Computed properties of Au2ClI (P3m1)

Au2ClI was derived from Cu2ClI (P3m1; itself made from CuCl by substitution) by replacing Cu by Au.

How was it computed?
We optimised the atoms and lattice with plane-wave PBEsol in VASP, keeping the symmetry. We then ran the hybrid PBE0 (PySCF) on the result. For comparison we relaxed it with the machine-learned potential PET-MAD-S 1.6.

Computing times, on virtual CPUs of a shared server
Method | k-points | One run
PBEsol (VASP) | 8×8×4 | not given
rSCAN (Quantum ESPRESSO) | 8×8×4 | 8.7 min on 4 CPUs
PBE0 (PySCF) | 4×4×2 | not given
PET-MAD-S 1.6 | n/a | under 1 s on 1 CPU
One run is the wall time to compute the 4-atom cell from scratch, at fixed geometry with those k-points, plus any analysis of its bands, orbitals and charges, which differs between methods.

A machine-learned potential finds that this structure, once disturbed, distorts and gains at least 173 meV per atom. Spin-orbit coupling is left out of the properties listed below, though the crystal holds I. The formation energy's elemental references include the I2 molecule.

What does the calculation predict?
Band gap (eV): PBEsol gives 0.00, PBE0 gives 0.37
Formation energy (eV/atom): PBEsol gives 0.089, PET-MAD-S 1.6 gives 0.039
Volume per atom (Å³): PBEsol gives 28.87, PET-MAD-S 1.6 gives 30.12
Highest TO phonon at Γ (cm⁻¹): PBEsol gives 212, PET-MAD-S 1.6 gives 237

It has no band gap in PBEsol.

What is known of its stability?
At 0 K, PBEsol finds it unstable, with imaginary vibration at the zone centre (down to 58i cm⁻¹). In PBEsol it is unstable against its elements.

Where are the atoms?
The crystal is trigonal (P3m1). Its primitive cell in fractional coordinates:
a, b, c = 4.275, 4.275, 7.296 Å; α, β, γ = 90°, 90°, 120°
Cl 0 0 0.5126
Au 0 0 0.8496
Au 0.6667 0.3333 0.3731
I 0.6667 0.3333 0.0147